Computed properties of Mg7CdS4Te2Se2 (Pm)

This crystal was built from Cd2SSe (P3m1; itself made from CdS by substitution) by making a 2 + 2 superlattice of Se and Te (10-10) planes, then replacing 87.5% of the Cd by Mg in an ordered pattern.

How was it computed?
PBEsol: plane-wave DFT (VASP), gave the structure
PET-MAD-S 1.6+D3(BJ): machine-learned potential, relaxed for itself

Computing times, on virtual CPUs of a shared server
Method | k-points | One run
PBEsol (VASP) | 6×4×2 | 4.8 min on 1 CPU
PET-MAD-S 1.6+D3(BJ) | n/a | under 1 s on 1 CPU
One run is the wall time to compute the 16-atom cell from scratch, at fixed geometry with those k-points, plus any analysis of its bands, orbitals and charges, which differs between methods.

Spin-orbit coupling is left out of the properties listed below, though the crystal holds Te. The formation energy's elemental references include the S8 molecule.

What does the calculation predict?
Method | Band gap (eV) | Formation energy (eV/atom) | Volume per atom (Å³) | Bulk modulus (GPa)
PBEsol | 1.56 | −1.097 | 26.09 | n/a
PET-MAD-S 1.6+D3(BJ) | n/a | −1.361 | 25.90 | 50

In PBEsol the gap is direct in this ordered cell; the valence edge is mainly Te p; the conduction edge is mainly S s and Mg s.

What is known of its stability?
At 0 K, PET-MAD-S 1.6+D3(BJ) finds no imaginary vibration in a supercell of 64 atoms. Its PBEsol energy of mixing from Cd4S2TeSe and Mg4S2TeSe in the Pm structure is +4 meV/atom.

Where are the atoms?
Monoclinic, Pm (No. 6), with a = 6.801 Å, b = 4.214 Å, c = 14.566 Å, β = 90.0°
S 1b (0.381, 1/2, 0.0835), 1b (0.395, 1/2, 0.5831), 1a (0.380, 0, 0.3382), 1a (0.384, 0, 0.8276)
Te 1a (0.868, 0, 0.9921), 1b (0.867, 1/2, 0.2548)
Se 1a (0.873, 0, 0.5042), 1b (0.876, 1/2, 0.7499)
Mg 1a (0.458, 0, 0.9972), 1a (0.492, 0, 0.5018), 1b (0.457, 1/2, 0.2522), 1b (0.494, 1/2, 0.7484), 1b (0.024, 1/2, 0.0834), 1a (0.023, 0, 0.3462), 1a (0.024, 0, 0.8197)
Cd 1b (0.021, 1/2, 0.5843)